Relaxed structures: Li3AsO4

Biaxial strain was applied to Li3AsO4 in the (001) plane. Positive strain is tensile. The atoms and the rest of the lattice relaxed, so that the only stress is the imposed one.

Li3AsO4 (Pmn21), +0.5% biaxial strain in the (001) plane, relaxed in PBE (VASP):
{"group": "Pmn2_1", "cell": {"a": 6.367, "b": 5.473, "c": 5.014}, "sites": [["As", "2a", 0, 0.8287, 0.9995], ["Li", "2a", 0, 0.1627, 0.4921], ["Li", "4b", 0.2477, 0.3301, 0.9918], ["O", "2a", 0, 0.1278, 0.89], ["O", "2a", 0, 0.8236, 0.3438], ["O", "4b", 0.2225, 0.6795, 0.8876]]}

Li3AsO4 (Pmn21), +1% biaxial strain in the (001) plane, relaxed in PBE (VASP):
{"group": "Pmn2_1", "cell": {"a": 6.399, "b": 5.5, "c": 4.999}, "sites": [["As", "2a", 0, 0.8285, 0.9994], ["Li", "2a", 0, 0.162, 0.4915], ["Li", "4b", 0.2474, 0.3298, 0.991], ["O", "2a", 0, 0.1266, 0.8904], ["O", "2a", 0, 0.8235, 0.3448], ["O", "4b", 0.2218, 0.6798, 0.8881]]}

Li3AsO4 (Pmn21), +1.5% biaxial strain in the (001) plane, relaxed in PBE (VASP):
{"group": "Pmn2_1", "cell": {"a": 6.431, "b": 5.528, "c": 4.985}, "sites": [["As", "2a", 0, 0.8283, 0.9992], ["Li", "2a", 0, 0.1613, 0.4909], ["Li", "4b", 0.2471, 0.3296, 0.9902], ["O", "2a", 0, 0.1255, 0.8909], ["O", "2a", 0, 0.8233, 0.3458], ["O", "4b", 0.221, 0.6801, 0.8886]]}

Li3AsO4 (Pmn21), +1.5% biaxial strain in the (001) plane, other dimensions held, relaxed in PBE (VASP):
{"group": "Pmn2_1", "cell": {"a": 6.431, "b": 5.528, "c": 5.029}, "sites": [["As", "2a", 0, 0.8281, 0.9994], ["Li", "2a", 0, 0.1606, 0.4918], ["Li", "4b", 0.2475, 0.3294, 0.9911], ["O", "2a", 0, 0.1251, 0.8908], ["O", "2a", 0, 0.8231, 0.3431], ["O", "4b", 0.2209, 0.6801, 0.8884]]}
